Relaxed structures: ReNCl4

One point defect at a time was put into ReNCl4: N vacancy; Cl-on-N antisite. The perfect cell has 24 atoms. Its lattice was held, and the atoms relaxed.

ReNCl4 (I4), relaxed in LDA (SIESTA):
{"group": "I4", "cell": {"a": 7.861, "c": 3.87}, "sites": [["Cl", "8c", 0.0839, 0.2746, 0.0746], ["N", "2a", 0, 0, 0.5529], ["Re", "2a", 0, 0, 0.9938]]}

A neutral N vacancy in ReNCl4 (I4), 24-atom cell, spin-polarized, relaxed in rev-vdW-DF2 (VASP):
{"group": "P4", "cell": {"a": 8.208, "c": 7.981}, "sites": [["Cl", "4d", 0.0765, 0.7372, 0.9934], ["Cl", "4d", 0.0769, 0.7372, 0.449], ["Cl", "4d", 0.2298, 0.4319, 0.7136], ["Cl", "4d", 0.2311, 0.4288, 0.2138], ["N", "1a", 0, 0, 0.7208], ["N", "1b", 0.5, 0.5, 0.4692], ["N", "1b", 0.5, 0.5, 0.9688], ["Re", "1a", 0, 0, 0.4982], ["Re", "1a", 0, 0, 0.9428], ["Re", "1b", 0.5, 0.5, 0.2567], ["Re", "1b", 0.5, 0.5, 0.7562]]}

A neutral Cl-on-N antisite in ReNCl4 (I4), 24-atom cell, spin-polarized, relaxed in LDA (SIESTA):
24
Lattice="0 0 -7.7407 0 -7.8614 0 -7.8614 0 0" pbc="T T T"
N -3.939 -3.916 -7.523
Cl -0.741 -2.14 -7.47
Cl -7.241 -5.665 -7.433
Re -0.074 -7.828 -7.33
Cl -5.761 -0.639 -6.985
Re -3.923 -3.931 -5.816
N -0.31 -7.773 -5.571
Cl -4.489 -6.117 -5.495
Cl -1.76 -4.567 -5.478
Cl -6.112 -3.369 -5.533
Cl -3.273 -1.77 -5.498
Cl -5.767 -0.688 -4.149
Re -0.08 -7.847 -3.816
Cl -7.215 -5.692 -3.698
N -3.998 -3.906 -3.653
Cl -0.733 -2.159 -3.668
Cl -2.145 -7.19 -3.257
Re -4.021 -3.896 -1.948
Cl -1.817 -4.474 -1.665
Cl -6.983 -0.26 -1.7
Cl -4.634 -6.072 -1.63
Cl -6.195 -3.311 -1.613
Cl -3.446 -1.704 -1.628
Cl -2.147 -7.168 -0.129
